Relaxed structures: Pb2SSe

The amount of Au in Pb2SSe was varied, by putting it in place of one Pb atom (next to 4 S and 2 Se) in cells of 32, 16 and 8 atoms. In each cell the atoms and the lattice relaxed.

Pb2SSe (P4mm), relaxed in rVV10 (our DFT code):
{"group": "P4mm", "cell": {"a": 4.343, "c": 6.14}, "sites": [["Pb", "1a", 0, 0, 0.2491], ["Pb", "1b", 0.5, 0.5, 0.7431], ["S", "1b", 0.5, 0.5, 0.255], ["Se", "1a", 0, 0, 0.7528]]}

Au substituting for Pb (next to 4 S and 2 Se) in Pb2SSe (P4mm), 6.25% Au, relaxed in rVV10 (our DFT code):
32
Lattice="8.7681 -0.0026 6.0921 -0.0025 8.6566 6.0919 0.0026 -8.6567 6.0921" pbc="T T T"
Au 1.594 -0.001 1.514
Pb 2.133 -2.16 4.555
Se 4.324 0.002 4.561
Pb 2.131 2.159 4.555
S 2.001 -6.323 7.606
Pb 4.426 -4.297 7.607
S 2.106 -2.165 7.607
S 6.398 -2.236 7.606
Pb 0.069 -0.004 7.608
Pb 4.42 -0.023 7.608
S 2.087 2.185 7.606
S 6.409 2.244 7.606
Pb 4.424 4.289 7.607
S 2.005 6.322 7.606
Pb 6.579 -2.12 10.584
Se 8.692 -0.002 10.583
Pb 6.577 2.115 10.584
Pb 6.58 -6.542 10.728
Se 4.308 -4.329 10.653
Se 8.704 -4.328 10.654
Pb 2.133 -2.16 10.663
Se 4.323 0.001 10.653
Pb 2.131 2.159 10.663
Se 4.305 4.328 10.653
Se 8.701 4.328 10.653
Pb 6.577 6.537 10.729
Pb 8.656 -4.358 13.7
S 6.505 -2.177 13.697
Pb 4.662 -0.004 13.7
S 6.502 2.177 13.698
Pb 8.674 4.329 13.7
Se 8.692 -0.002 16.815

Au substituting for Pb (next to 4 S and 2 Se) in Pb2SSe (P4mm), 6.25% Au, relaxed in r2SCAN+rVV10 (our DFT code) (doubtful):
32
Lattice="8.6218 -0.0005 5.9989 -0.0001 8.5206 5.9983 0.0008 -8.5207 5.9984" pbc="T T T"
Au 1.601 -0.001 1.492
Pb 2.088 -2.12 4.475
Se 4.262 0.001 4.491
Pb 2.087 2.119 4.476
S 1.961 -6.224 7.488
Pb 4.347 -4.217 7.491
S 6.309 -2.21 7.49
S 2.093 -2.122 7.489
Pb 0.064 -0.001 7.49
Pb 4.31 -0.012 7.491
S 2.08 2.134 7.488
S 6.317 2.215 7.49
Pb 4.347 4.215 7.491
S 1.965 6.222 7.49
Pb 6.465 -2.085 10.418
Se 8.544 0 10.431
Pb 6.464 2.083 10.418
Se 4.235 -4.26 10.49
Se 8.566 -4.259 10.49
Pb 2.088 -2.12 10.51
Se 4.262 0.001 10.491
Pb 2.087 2.12 10.511
Se 4.234 4.26 10.49
Se 8.565 4.261 10.489
Pb 6.465 -6.437 10.565
Pb 6.464 6.436 10.565
Pb 8.497 -4.29 13.489
S 6.4 -2.139 13.488
Pb 4.584 -0.001 13.489
S 6.4 2.139 13.488
Pb 8.508 4.276 13.489
Se 8.544 0 16.546

Au substituting for Pb (next to 4 S and 2 Se) in Pb2SSe (P4mm), 12.5% Au, relaxed in rVV10 (our DFT code):
{"group": "I4mm", "cell": {"a": 8.671, "c": 11.927}, "sites": [["Au", "2a", 0, 0, 0.875], ["Pb", "2a", 0, 0, 0.3751], ["Pb", "4b", 0, 0.5, 0.375], ["Pb", "8c", 0.25, 0.25, 0.125], ["S", "8c", 0.2407, 0.2407, 0.375], ["Se", "2a", 0, 0, 0.094], ["Se", "2a", 0, 0, 0.656], ["Se", "4b", 0, 0.5, 0.125]]}

Au substituting for Pb (next to 4 S and 2 Se) in Pb2SSe (P4mm), 12.5% Au, relaxed in r2SCAN+rVV10 (our DFT code) (doubtful):
{"group": "I4mm", "cell": {"a": 8.531, "c": 11.703}, "sites": [["Au", "2a", 0, 0, 0.8751], ["Pb", "2a", 0, 0, 0.375], ["Pb", "4b", 0, 0.5, 0.375], ["Pb", "8c", 0.25, 0.25, 0.6251], ["S", "8c", 0.2402, 0.2402, 0.3749], ["Se", "2a", 0, 0, 0.0937], ["Se", "2a", 0, 0, 0.6565], ["Se", "4b", 0, 0.5, 0.125]]}

Au substituting for Pb (next to 4 S and 2 Se) in Pb2SSe (P4mm), 25% Au, relaxed in rVV10 (our DFT code):
8
Lattice="-4.3171 4.4597 -0.0001 -4.3171 -4.4597 0.0001 4.3171 -0.0001 5.8466" pbc="T T T"
S -2.012 -2.646 1.448
Pb -4.294 -0.104 1.448
Au 0.023 1.075 1.447
S -2.258 1.813 1.448
Se 0.023 -0.107 4.189
Pb -2.135 -2.252 4.371
Pb -2.135 2.208 4.371
Se -4.294 -0.107 4.553

Au substituting for Pb (next to 4 S and 2 Se) in Pb2SSe (P4mm), 25% Au, relaxed in LDA (ABINIT) (doubtful):
8
Lattice="-4.2831 4.2171 0 -4.2831 -4.2171 0 4.2831 0 5.6125" pbc="T T T"
S -2.024 -2.572 1.39
Pb -4.26 -0.183 1.39
Au 0.023 0.947 1.39
S -2.212 1.645 1.39
Se 0.023 0.001 3.964
Pb -2.118 -2.085 4.196
Pb -2.118 2.132 4.196
Se -4.26 0.001 4.427

Au substituting for Pb (next to 4 S and 2 Se) in Pb2SSe (P4mm), 25% Au, relaxed in r2SCAN+rVV10 (our DFT code) (doubtful):
8
Lattice="-4.234 4.3603 0 -4.234 -4.3603 0 4.234 0 5.7643" pbc="T T T"
Au -4.211 -3.264 1.427
S -1.959 -2.579 1.427
Pb -4.211 -0.117 1.427
S -2.229 1.781 1.427
Se 0.023 -0.1 4.141
Pb -2.094 -2.229 4.309
Pb -2.094 2.131 4.309
Se -4.211 -0.1 4.477
